Relaxed structures: PbTiO3

In PbTiO3, one Pb atom in 6 was replaced by Se or Pt. All runs used one cell of 30 atoms, in which the atoms and the lattice relaxed.

Se substituting for Pb in PbTiO3 (P4mm), 1 in 6, relaxed in r2SCAN (VASP):
30
Lattice="-3.9226 3.9143 4.2449 -3.9226 -3.9143 4.2449 3.9281 0 8.4942" pbc="T T T"
Se -0.069 0 1.179
O -1.879 -1.835 3.719
O -1.879 1.835 3.719
Pb 0.097 0 4.178
O -3.948 -1.886 5.747
O -3.948 1.886 5.747
O -1.952 0 5.861
O 1.996 0 5.943
Ti -1.858 -1.918 6.092
Ti -1.858 1.918 6.092
O -1.936 -2.031 7.863
O -1.936 2.031 7.863
Pb -3.834 0 8.441
Pb -0.012 0 8.496
O -5.772 0 9.94
O -1.967 0 10.046
O 1.933 0 9.988
O -3.883 -1.944 10.07
O -3.883 1.944 10.07
O -0.017 -1.898 10.155
O -0.017 1.898 10.155
Ti -1.957 -1.964 10.54
Ti -1.957 1.964 10.54
O -2.084 -1.835 12.276
O -2.084 1.835 12.276
Pb -4.011 0 12.727
Pb 0.003 0 12.674
O -2.002 0 14.437
Ti -2.057 -1.87 14.725
Ti -2.057 1.87 14.725

Se substituting for Pb in PbTiO3 (P4mm), 1 in 6, relaxed in PBEsol (VASP):
30
Lattice="-3.9181 3.9054 4.1513 -3.9181 -3.9054 4.1513 3.9253 0 8.3085" pbc="T T T"
Se -0.038 0 1.132
O -1.86 -1.807 3.651
O -1.86 1.807 3.651
Pb 0.079 0 4.071
O -3.922 -1.883 5.613
O -3.922 1.883 5.613
O -1.945 0 5.789
O 1.97 0 5.842
Ti -1.861 -1.906 5.964
Ti -1.861 1.906 5.964
O -1.954 -2.043 7.741
O -1.954 2.043 7.741
Pb -3.834 0 8.217
Pb 0.001 0 8.27
O -5.815 0 9.705
O -1.946 0 9.812
O 1.906 0 9.753
O -3.892 -1.908 9.881
O -0.014 -1.913 9.937
O -3.892 1.908 9.881
O -0.014 1.913 9.937
Ti -1.953 -1.958 10.284
Ti -1.953 1.958 10.284
O -2.067 -1.813 12.026
O -2.067 1.813 12.026
Pb 0.002 0 12.348
Pb -4.001 0 12.42
O -1.969 0 14.14
Ti -2.049 -1.874 14.372
Ti -2.049 1.874 14.372

Pt substituting for Pb in PbTiO3 (P4mm), 1 in 6, relaxed in r2SCAN (VASP):
30
Lattice="-3.8876 3.8805 4.3845 -3.8876 -3.8805 4.3845 3.8845 0 8.7663" pbc="T T T"
Pt 0.001 0 1.449
O -1.884 -1.852 3.806
O -1.884 1.852 3.806
Pb 0.062 0 4.427
O -3.905 -1.858 5.949
O -3.905 1.858 5.949
O -1.923 0 5.998
O 1.942 0 6.098
Ti -1.887 -1.908 6.325
Ti -1.887 1.908 6.325
O -1.924 -1.965 8.082
O -1.924 1.965 8.082
Pb -3.808 0 8.733
Pb 0.008 0 8.786
O -5.752 0 10.279
O -1.939 0 10.343
O 1.876 0 10.347
O -3.865 -1.913 10.365
O -0.021 -1.905 10.443
O -3.865 1.913 10.365
O -0.021 1.905 10.443
Ti -1.947 -1.938 10.871
Ti -1.947 1.938 10.871
O -2.051 -1.814 12.606
O -2.051 1.814 12.606
Pb -0.035 0 13.08
Pb -3.93 0 13.199
O -1.977 0 14.838
Ti -2.019 -1.884 15.224
Ti -2.019 1.884 15.224

Pt substituting for Pb in PbTiO3 (P4mm), 1 in 6, relaxed in PBEsol (VASP):
30
Lattice="-3.8807 3.8713 4.289 -3.8807 -3.8713 4.289 3.8768 0 8.5747" pbc="T T T"
Pt 0.011 0 1.412
O -1.867 -1.819 3.738
O -1.867 1.819 3.738
Pb 0.054 0 4.327
O -3.894 -1.858 5.8
O -3.894 1.858 5.8
O -1.929 0 5.911
O 1.944 0 5.992
Ti -1.895 -1.91 6.179
Ti -1.895 1.91 6.179
O -1.94 -1.98 7.944
O -1.94 1.98 7.944
Pb -3.794 0 8.507
Pb -0.007 0 8.555
O -5.737 0 10.039
O -1.939 0 10.115
O 1.887 0 10.085
O -3.863 -1.904 10.165
O -0.02 -1.887 10.225
O -3.863 1.904 10.165
O -0.02 1.887 10.225
Ti -1.947 -1.933 10.626
Ti -1.947 1.933 10.626
O -2.048 -1.798 12.364
O -2.048 1.798 12.364
Pb -0.02 0 12.741
Pb -3.928 0 12.886
O -1.968 0 14.541
Ti -2.011 -1.883 14.864
Ti -2.011 1.883 14.864
